Relaxed structures: BiCuSeO

In BiCuSeO, one Se atom in 8 was replaced by S or As. All runs used one cell of 32 atoms, in which the atoms and the lattice relaxed.

S substituting for Se in BiCuSeO (P4/nmm), 1 in 8, relaxed in r2SCAN (VASP):
{"group": "I4mm", "cell": {"a": 7.832, "c": 17.944}, "sites": [["Bi", "2a", 0, 0, 0.0694], ["Bi", "2a", 0, 0, 0.5697], ["Bi", "4b", 0, 0.5, 0.0702], ["Bi", "8c", 0.2498, 0.2498, 0.4294], ["Cu", "8d", 0, 0.2404, 0.2543], ["Cu", "8d", 0, 0.2495, 0.7492], ["O", "8d", 0, 0.2494, 0.4995], ["O", "8d", 0, 0.2501, 0.9989], ["S", "2a", 0, 0, 0.3339], ["Se", "2a", 0, 0, 0.8362], ["Se", "4b", 0, 0.5, 0.3353], ["Se", "8c", 0.2482, 0.2482, 0.1637]]}

S substituting for Se in BiCuSeO (P4/nmm), 1 in 8, relaxed in PBE (VASP):
{"group": "I4mm", "cell": {"a": 7.9, "c": 18.085}, "sites": [["Bi", "2a", 0, 0, 0.0697], ["Bi", "2a", 0, 0, 0.57], ["Bi", "4b", 0, 0.5, 0.0704], ["Bi", "8c", 0.2499, 0.2499, 0.4292], ["Cu", "8d", 0, 0.241, 0.2545], ["Cu", "8d", 0, 0.2499, 0.7492], ["O", "8d", 0, 0.2494, 0.4994], ["O", "8d", 0, 0.25, 0.9988], ["S", "2a", 0, 0, 0.3334], ["Se", "2a", 0, 0, 0.8362], ["Se", "4b", 0, 0.5, 0.3357], ["Se", "8c", 0.2482, 0.2482, 0.1634]]}

As substituting for Se in BiCuSeO (P4/nmm), 1 in 8, relaxed in r2SCAN (VASP):
{"group": "I4mm", "cell": {"a": 7.838, "c": 18.149}, "sites": [["As", "2a", 0, 0, 0.3374], ["Bi", "2a", 0, 0, 0.0662], ["Bi", "2a", 0, 0, 0.5702], ["Bi", "4b", 0, 0.5, 0.0687], ["Bi", "8c", 0.2471, 0.2471, 0.4297], ["Cu", "8d", 0, 0.2397, 0.2524], ["Cu", "8d", 0, 0.2469, 0.7498], ["O", "8d", 0, 0.2505, 0.5002], ["O", "8d", 0, 0.2513, 0.9998], ["Se", "2a", 0, 0, 0.837], ["Se", "4b", 0, 0.5, 0.3327], ["Se", "8c", 0.2493, 0.2493, 0.6646]]}
